Trigonal Sc2Ge4InGaTe10 from first principles

This crystal was derived from ScGe2SbTe5 (P3m1; itself made from Ge2Sb2Te5 by substitution) by replacing Sb by In, then replacing 50% of the In by Ga in an ordered pattern. Its cell repeats the parent's along one axis only, so it is a superlattice, whose gap and energy can be far from those of a well-mixed alloy.

We optimised the atoms and lattice with plane-wave rVV10 in the DFT code, keeping the symmetry. For comparison we relaxed it with r2SCAN+rVV10.

Computing times, on virtual CPUs of a shared Intel Xeon (Granite Rapids) server
Method | k-points | One run
rVV10 | 8×8×1 | 2.7 min on 2 CPUs
r2SCAN+rVV10 | 8×8×1 | 85 s on 2 CPUs
One run is the wall time to compute the 18-atom cell from scratch, at fixed geometry with those k-points, plus any analysis of its bands, orbitals and charges, which differs between methods.

A machine-learned potential finds that this structure, once disturbed, distorts and gains at least 10 meV per atom. The density of states is a broadened average over interpolated bands, and can be 20% or more from the value at the Fermi level itself. The geometry comes from the rVV10 functional, which tends to make lattice constants too large, by up to about 3%.

Method | Formation energy (eV/atom) | Volume per atom (Å³) | Density of states within 0.4 eV of E_F (states/eV per atom)
rVV10 | −0.411 | 29.85 | 0.36
r2SCAN+rVV10 | −0.471 | 28.20 | 0.24

It has no band gap in rVV10.

The crystal is trigonal (P3m1). Its primitive cell in fractional coordinates:
a, b, c = 4.232, 4.232, 34.631 Å; α, β, γ = 90°, 90°, 120°
Sc 0 0 0.1615
Sc 0 0 0.6599
Ge 0.3333 0.6667 0.0522
Ge 0.3333 0.6667 0.5482
Ge 0.6667 0.3333 0.4412
Ge 0.6667 0.3333 0.9479
Ga 0 0 0.331
In 0 0 0.8365
Te 0 0 0.0045
Te 0 0 0.5024
Te 0.6667 0.3333 0.1094
Te 0.6667 0.3333 0.6094
Te 0.3333 0.6667 0.3964
Te 0.3333 0.6667 0.9007
Te 0.3333 0.6667 0.2067
Te 0.3333 0.6667 0.706
Te 0.6667 0.3333 0.2936
Te 0.6667 0.3333 0.7923